Relaxed structures: MgNb3

The crystal structure of MgNb3 was changed from Pm-3n to Pm-3m or Fm-3m. The composition was held, and the atoms and the lattice relaxed within each structure's symmetry.

MgNb3 (Pm-3m), relaxed in PBEsol (VASP):
{"group": "Pm-3m", "cell": {"a": 4.144}, "sites": [["Mg", "1a", 0, 0, 0], ["Nb", "3c", 0, 0.5, 0.5]]}

MgNb3 (Fm-3m), relaxed in PBEsol (VASP):
{"group": "Fm-3m", "cell": {"a": 6.587}, "sites": [["Mg", "4a", 0, 0, 0], ["Nb", "4b", 0, 0, 0.5], ["Nb", "8c", 0.25, 0.25, 0.25]]}
